Relaxed structures: GaAlN2

The amount of Sn in GaAlN2 was varied, by putting it in place of one Ga atom (site 1 of 2) in cells of 32 and 16 atoms. In each cell the atoms and the lattice relaxed.

Sn substituting for Ga (site 1 of 2) in GaAlN2 (P3m1), 12.5% Sn, relaxed in LDA (VASP):
{"group": "P3m1", "cell": {"a": 6.296, "c": 10.258}, "sites": [["Al", "1a", 0, 0, 0.745], ["Al", "1b", "1/3", "2/3", 0.5025], ["Al", "3d", 0.0017, 0.5009, 0.7477], ["Al", "3d", 0.3377, 0.1689, 0.5089], ["Ga", "1b", "1/3", "2/3", 0.9985], ["Ga", "3d", 0.3367, 0.1684, 0.9919], ["Ga", "3d", 0.5001, 0.0001, 0.2537], ["N", "1a", 0, 0, 0.468], ["N", "1a", 0, 0, 0.9318], ["N", "1b", "1/3", "2/3", 0.1902], ["N", "1b", "1/3", "2/3", 0.6872], ["N", "3d", 0.0038, 0.5019, 0.9311], ["N", "3d", 0.3369, 0.1684, 0.6924], ["N", "3d", 0.3522, 0.1761, 0.1815], ["N", "3d", 0.5007, 0.0014, 0.4461], ["Sn", "1a", 0, 0, 0.2568]]}

Sn substituting for Ga (site 1 of 2) in GaAlN2 (P3m1), 25% Sn, relaxed in LDA (VASP):
16
Lattice="3.1476 0 0 -1.5738 2.7259 0 0 0 20.9469" pbc="T T T"
N 1.574 0.909 1.616
Sn 0 0 2.695
N 0 0 5.035
Al 1.574 0.909 5.58
N 1.574 0.909 7.471
Al 0 0 8.03
N 0 0 9.924
Ga 1.574 0.909 10.555
N 1.574 0.909 12.504
Ga 0 0 13.129
N 0 0 15.083
Al 1.574 0.909 15.639
N 1.574 0.909 17.531
Al 0 0 18.095
N 0 0 19.989
Ga 1.574 0.909 20.619
